Tetragonal CdAlGaS4 from first principles

This crystal was derived from CdGa2Te4 (I-4) by replacing Te by S, then making a 1 + 1 superlattice of Ga and Al (001) planes.

How was it computed?
We optimised the atoms and lattice with plane-wave PBE in VASP, keeping the symmetry. We then ran the hybrid HSE06@PBE (GPAW) on the result. For comparison we relaxed it with the machine-learned potential SevenNet-0.

Computing times, on virtual CPUs of a shared server
Method | k-points | One run
PBE (VASP) | 5×5×5 | not given
HSE06@PBE (GPAW) | 3×3×3 | 60 s on 2 CPUs
SevenNet-0 | n/a | under 1 s on 1 CPU
One run is the wall time to compute the 7-atom cell from scratch, at fixed geometry with those k-points, plus any analysis of its bands, orbitals and charges, which differs between methods.

The formation energy's elemental references include the S8 molecule.

Where are the atoms?
Tetragonal, I-4 (No. 82), with a = 5.647 Å, c = 10.261 Å
Al 2c (0, 1/2, 1/4)
Ga 2b (0, 0, 1/2)
Cd 2a (0, 0, 0)
S 8g (0.224, 0.237, 0.3635)

Al has 4 S at 2.27 Å; Cd has 4 S at 2.57 Å; Ga has 4 S at 2.31 Å.

What does the calculation predict?
Property | Method and value
Band gap (eV) | PBE gives 2.35, HSE06@PBE gives 3.33
Formation energy (eV/atom) | PBE gives −0.828, SevenNet-0 gives −0.839
Volume per atom (Å³) | PBE gives 23.37, SevenNet-0 gives 23.55
Bulk modulus (GPa) | SevenNet-0 gives 35
Harmonic-mean electron mass (m_e) | PBE gives 0.235

In PBE the gap is nearly direct; the valence edge is mainly S p; the conduction edge is mainly S s and Cd s.

What is known of its stability?
At 0 K, SevenNet-0 finds no imaginary vibration in a supercell of 56 atoms.